Relaxed structures: SiGe7

One point defect at a time was put into SiGe7: Ge vacancy (next to 4 Ge); H interstitial. The perfect cell has 64 atoms. Its lattice was held, and the atoms relaxed.

A neutral Ge vacancy (next to 4 Ge) in SiGe7 (P-43m), 64-atom cell, relaxed in PBE:
{"group": "P-42m", "cell": {"a": 11.443, "c": 11.443}, "sites": [["Ge", "1b", 0.5, 0.5, 0.5], ["Ge", "1c", 0, 0, 0.5], ["Ge", "1d", 0.5, 0.5, 0], ["Ge", "2e", 0, 0.5, 0], ["Ge", "2f", 0, 0.5, 0.5], ["Ge", "4n", 0.1134, 0.1134, 0.8958], ["Ge", "4n", 0.1259, 0.1259, 0.3743], ["Ge", "4n", 0.3725, 0.3725, 0.8761], ["Ge", "4n", 0.3732, 0.3732, 0.3767], ["Ge", "8o", 0.0018, 0.2448, 0.7559], ["Ge", "8o", 0.1265, 0.3727, 0.1236], ["Ge", "8o", 0.1268, 0.3714, 0.6246], ["Ge", "8o", 0.2494, 0.4995, 0.7499], ["Si", "4n", 0.2476, 0.2476, 0.9999], ["Si", "4n", 0.249, 0.249, 0.4994]]}

A neutral H interstitial in SiGe7 (P-43m), 64-atom cell, relaxed in PBE:
{"group": "R3m", "cell": {"a": 16.182, "c": 19.819}, "sites": [["Ge", "3a", 0, 0, 0.1468], ["Ge", "3a", 0, 0, 0.6223], ["Ge", "9b", 0.0006, 0.5003, 0.122], ["Ge", "9b", 0.0834, 0.1668, 0.6651], ["Ge", "9b", 0.0846, 0.1691, 0.7904], ["Ge", "9b", 0.085, 0.1699, 0.2939], ["Ge", "9b", 0.0865, 0.1731, 0.1689], ["Ge", "9b", 0.1646, 0.0823, 0.4585], ["Ge", "9b", 0.1669, 0.3337, 0.9556], ["Ge", "9b", 0.1671, 0.0835, 0.3332], ["Ge", "9b", 0.1674, 0.0837, 0.83], ["Ge", "9b", 0.169, 0.0845, 0.9547], ["Ge", "18c", 0.0001, 0.2501, 0.499], ["Ge", "18c", 0.0007, 0.2506, 0.9988], ["Ge", "18c", 0.0843, 0.4145, 0.7911], ["Ge", "18c", 0.0844, 0.4155, 0.2911], ["H", "3a", 0, 0, 0.0599], ["Si", "3a", 0, 0, 0.4993], ["Si", "3a", 0, 0, 0.9791], ["Si", "9b", 0.0005, 0.5002, 0.4993], ["Si", "9b", 0.1671, 0.3342, 0.3328]]}
